Relaxed structures: SnPtS4

In strained SnPtS4, one Sn atom in 4 was replaced by V, Sb or Bi. All runs used one cell of 24 atoms, in which the atoms and the lattice normal to the strained plane relaxed.

SnPtS4 (P-3m1), under +2% of biaxial strain in the (0001) plane, relaxed in PBE+D3(BJ):
{"group": "P-3m1", "cell": {"a": 3.687, "c": 10.322}, "sites": [["Pt", "1b", 0, 0, 0.5], ["S", "2d", "1/3", "2/3", 0.3884], ["S", "2d", "1/3", "2/3", 0.8575], ["Sn", "1a", 0, 0, 0]]}

Sb substituting for Sn in SnPtS4 (P-3m1), under +2% of biaxial strain in the (0001) plane, 1 in 4, relaxed in PBE+D3(BJ):
{"group": "P-3m1", "cell": {"a": 7.373, "c": 10.302}, "sites": [["Pt", "1b", 0, 0, 0.5], ["Pt", "3f", 0, 0.5, 0.5], ["S", "2d", "1/3", "2/3", 0.1426], ["S", "2d", "1/3", "2/3", 0.6123], ["S", "6i", 0.1668, 0.3335, 0.3882], ["S", "6i", 0.1704, 0.3407, 0.8545], ["Sb", "1a", 0, 0, 0], ["Sn", "3e", 0, 0.5, 0]]}

Bi substituting for Sn in SnPtS4 (P-3m1), under +2% of biaxial strain in the (0001) plane, 1 in 4, relaxed in PBE+D3(BJ):
{"group": "P-3m1", "cell": {"a": 7.373, "c": 10.197}, "sites": [["Bi", "1a", 0, 0, 0], ["Pt", "1b", 0, 0, 0.5], ["Pt", "3f", 0, 0.5, 0.5], ["S", "2d", "1/3", "2/3", 0.1449], ["S", "2d", "1/3", "2/3", 0.6134], ["S", "6i", 0.1668, 0.3336, 0.3871], ["S", "6i", 0.1756, 0.3512, 0.8499], ["Sn", "3e", 0, 0.5, 0]]}
